Orthorhombic Zr4V8W4C7N from first principles

Zr4V8W4C7N was built from ZrV2WN2 (P4mm; itself made from TaMoN by substitution) by rearranging the Zr and W atoms into a pattern of space group Pmma, then replacing 87.5% of the N by C in an ordered pattern.

How was it computed?
We optimised the atoms and lattice with plane-wave r2SCAN in our DFT code, keeping the symmetry. We then ran the hybrid HSE06 (our DFT code) on the result.

Computing times, on virtual CPUs of a shared AMD EPYC server
Method | k-points | One run
r2SCAN (our DFT code) | 5×5×5 | 3.7 min on 1 CPU
r2SCAN (VASP) | 5×5×5 | not given
r2SCAN+SOC (our DFT code) | 5×5×5 | 2.4 min on 4 CPUs
HSE06 (our DFT code) | 5×5×5 | 2.4 min on 12 CPUs
One run is the wall time to compute the 24-atom cell from scratch, at fixed geometry with those k-points, plus any analysis of its bands, orbitals and charges, which differs between methods.

The formation energy's elemental references include diamond-cubic C. HSE06 tends to make a metal's bands too wide and its moments too large, so a GGA is often nearer to measurement. The density of states is a broadened average over interpolated bands, and can be 20% or more from the value at the Fermi level itself.

Where are the atoms?
data_Zr4V8W4C7N
_symmetry_space_group_name_H-M 'Fmm2'
_symmetry_Int_Tables_number 42
_cell_length_a 8.947
_cell_length_b 9.046
_cell_length_c 14.584
_cell_angle_alpha 90
_cell_angle_beta 90
_cell_angle_gamma 90
loop_
_atom_site_label
_atom_site_fract_x
_atom_site_fract_y
_atom_site_fract_z
C1 0.2483 0 0.4238
C2 0 0.2509 0.4275
C3 0.25 0.25 0.0768
C4 0 0 0.0741
N1 0 0 0.5751
V1 0.25 0.25 0.2125
V2 0 0 0.2145
V3 0 0 0.7081
V4 0.251 0 0.2875
V5 0 0.2503 0.2891
Zr1 0.254 0 0.0767
W1 0 0.2337 0.0759
Zr2 0.25 0.25 0.4231
W2 0 0 0.9237
W3 0 0 0.4187

What does the calculation predict?
Method | Formation energy (eV/atom) | Volume per atom (Å³) | Density of states within 0.4 eV of E_F (states/eV per atom)
r2SCAN | −0.452 | 12.30 | 0.46
HSE06 | n/a | n/a | 0.33

It has no band gap in r2SCAN, and the states at the Fermi level are mainly V d and W d. It has none in HSE06 either.

What is known of its stability?
At 0 K, the machine-learned potential MACE-MPA-0 finds no imaginary vibration at the zone centre. Its r2SCAN energy of mixing from ZrV2WN2 and ZrV2WC2 in the Pmma structure is +9 meV/atom.